Relaxed structures: ScInAl2O6

The Sc and In atoms of ScInAl2O6 were arranged in different patterns on the sites that they share. All patterns used one cell of 20 atoms with 4 of these sites, and the atoms and the lattice relaxed.

ScInAl2O6 (R32), R32 order with 0% unlike pairs, relaxed in PBEsol (VASP):
{"group": "R32", "cell": {"a": 5.127, "c": 27.197}, "sites": [["Al", "6c", 0, 0, 0.1987], ["Al", "6c", 0, 0, 0.3017], ["In", "6c", 0, 0, 0.4457], ["O", "9d", 0, 0.6704, 0], ["O", "9e", 0, 0.6641, 0.5], ["O", "18f", 0.0136, 0.2819, 0.7497], ["Sc", "6c", 0, 0, 0.0527]]}
